Relaxed structures: GaAl2PAs2

One point defect at a time was put into GaAl2PAs2: Ga vacancy; As vacancy. The perfect cell has 30 atoms. Its lattice was held, and the atoms relaxed.

A neutral Ga vacancy in GaAl2PAs2 (Imm2), 30-atom cell, spin-polarized, relaxed in PBE (VASP):
29
Lattice="-6.0038 -6.0011 -2.8286 6.0038 -6.0011 2.8286 -8.005 0 5.6571" pbc="T T T"
P -5.997 -6.001 -1.411
Ga -7.995 -6.001 -0.061
Al -0.035 -10.078 0.003
Ga -4.001 -6.001 -0.05
Al -0.035 -1.924 0.003
As -8.005 -7.995 1.422
As -3.991 -8.004 1.424
As -0.013 -7.997 1.415
As -8.005 -4.008 1.422
As -3.991 -3.999 1.424
As -0.013 -4.006 1.415
Al 2.037 -7.939 2.826
Al 2.037 -4.064 2.826
Al -10.006 -7.997 2.88
Al -5.994 -7.941 2.894
Al -2 -7.913 2.904
Al -5.994 -4.061 2.894
Al -2 -4.089 2.904
Al -10.006 -4.006 2.88
P -10.026 -6.001 4.24
P 2.02 -6.001 4.233
As -6 -10.015 4.251
P -6.05 -6.001 4.251
P -1.993 -6.001 4.292
As -6 -1.987 4.251
Ga -8.019 -6.001 5.587
Ga 0.002 -6.001 5.569
As -4 -7.874 6.995
As -4 -4.128 6.995

A neutral As vacancy in GaAl2PAs2 (Imm2), 30-atom cell, spin-polarized, relaxed in PBE (VASP):
29
Lattice="-6.0038 -6.0011 -2.8286 6.0038 -6.0011 2.8286 -8.005 0 5.6571" pbc="T T T"
P -6.001 -5.991 -1.395
Ga -3.994 -5.934 -0.09
Al -0.017 -1.923 0.044
Ga -7.987 -5.795 0.075
As 0.049 -8.057 1.427
As -8.001 -7.976 1.415
As -4.031 -8.01 1.382
As -0.059 -4.012 1.422
As -4.231 -4.023 1.492
Al -2.003 -7.765 2.696
Al -10.012 -7.977 2.842
Al -9.533 -4.081 2.824
Al -6.499 -4.082 2.815
Al 1.999 -4.096 2.842
Al -6.012 -7.988 2.89
Al 2.03 -7.992 2.912
Al -2.113 -4.045 2.855
P -9.98 -6.007 4.214
P -6.06 -6.006 4.222
As -6.042 -2.03 4.223
As -5.757 -10.025 4.291
P -2.007 -6.009 4.268
P 2.038 -6.01 4.25
Ga -8.025 -6.031 5.607
Ga -4.046 -6.009 5.592
Ga 0.046 -6 5.609
Al -7.88 -10.105 5.657
As -3.997 -8.035 7.053
As -3.953 -4.019 7.078
